Orthorhombic MnFe14Co from first principles

The starting structure is that of Fe7Co (Im-3m), with half of the Co replaced by Mn in one ordered arrangement.

Method
The geometry is from PBEsol (VASP, 500 eV cutoff) under symmetry constraints. Values from the machine-learned potential PET-OMat-S follow a separate relaxation.

Computing times, on virtual CPUs of a shared Intel Xeon server
Method | k-points | One run
PBEsol (VASP) | 8×8×4 | 4 min on 16 CPUs
PET-OMat-S | n/a | under 1 s on 1 CPU
One run is the wall time to compute the 16-atom cell from scratch, at fixed geometry with those k-points, plus any analysis of its bands, orbitals and charges, which differs between methods.

The formation energy's elemental references include antiferromagnetic fcc Mn. The density of states is a broadened average over interpolated bands, and can be 20% or more from the value at the Fermi level itself. The spins were started parallel, and another order may lie lower.

Structure
Orthorhombic, Cmmm (No. 65), with a = 5.575 Å, b = 7.888 Å, c = 7.880 Å
Mn 2a (0, 0, 0)
Fe 2b (0, 1/2, 0), 8n (0, 0.250, 0.250), 4e (1/4, 1/4, 0), 8o (0.249, 0, 0.249), 2d (0, 0, 1/2), 4f (1/4, 1/4, 1/2)
Co 2c (0, 1/2, 1/2)

Properties
Formation energy (eV/atom): PBEsol gives 0.015, PET-OMat-S gives 0.006
Spin moment per atom (μB): PBEsol gives 2.06
Volume per atom (Å³): PBEsol gives 10.83, PET-OMat-S gives 11.39
Bulk modulus (GPa): PET-OMat-S gives 144
Density of states within 0.4 eV of E_F (states/eV per atom): PBEsol gives 0.99

It has no band gap in PBEsol, and the states at the Fermi level are mainly Fe d.

Stability
At 0 K, PET-OMat-S finds no imaginary vibration in a supercell of 64 atoms.